Crystal record: Pd2Ga (C2/m)

This crystal was built from Pd2In (C2/m) by replacing In by Ga.

How was it computed?
r2SCAN: meta-GGA DFT, gave the structure
HSE06: hybrid DFT, relaxed for itself
PBEsol: plane-wave DFT, relaxed for itself
PET-OMat-S: machine-learned potential, relaxed for itself

Computing times, on virtual CPUs of a shared AMD EPYC server
Method | k-points | One run
r2SCAN | 10×10×7 | 80 s on 1 CPU
PBEsol | 10×10×7 | 55 s on 1 CPU
r2SCAN+SOC | 10×10×7 | 97 s on 2 CPUs
HSE06 | 8×8×6 | 43 s on 6 CPUs
HISS | 8×8×6 | 40 s on 6 CPUs
PET-OMat-S | n/a | under 1 s on 1 CPU
One run is the wall time to compute the 6-atom cell from scratch, at fixed geometry with those k-points, plus any analysis of its bands, orbitals and charges, which differs between methods.

HSE06 tends to make a metal's bands too wide and its moments too large, so a GGA is often nearer to measurement. The density of states is a broadened average over interpolated bands, and can be 20% or more from the value at the Fermi level itself.

Where are the atoms?
The crystal is monoclinic (C2/m). Its primitive cell in POSCAR format:
Pd2Ga
1.0
4.189 -1.9411 0.1604
4.189 1.9411 0.1604
-1.0471 0 5.3855
Pd Ga
4 2
Direct
0 0 0
0 0 0.5
0.318 0.318 0.2054
0.682 0.682 0.7946
0.3589 0.3589 0.7106
0.6411 0.6411 0.2894

What does the calculation predict?
Formation energy (eV/atom): r2SCAN gives −0.593, HSE06 gives −0.767, PBEsol gives −0.608, PET-OMat-S gives −0.575
Volume per atom (Å³): r2SCAN gives 14.71, HSE06 gives 14.75, PBEsol gives 14.41, PET-OMat-S gives 15.15
Bulk modulus (GPa): r2SCAN gives 160, HSE06 gives 154, PBEsol gives 174, PET-OMat-S gives 139
Density of states at E_F (states/eV per atom): r2SCAN gives 0.28, HSE06 gives 0.24, PBEsol gives 0.28
Shear modulus (GPa): r2SCAN gives 43, PBEsol gives 49, PET-OMat-S gives 31
Debye temperature from elasticity (K): r2SCAN gives 275, PBEsol gives 294, PET-OMat-S gives 235

It has no band gap in r2SCAN. It has none in HSE06 or HISS either.

What is known of its stability?
At 0 K, PBEsol finds no imaginary vibration at the zone centre, though PET-OMat-S finds a vibration that is very soft or unstable.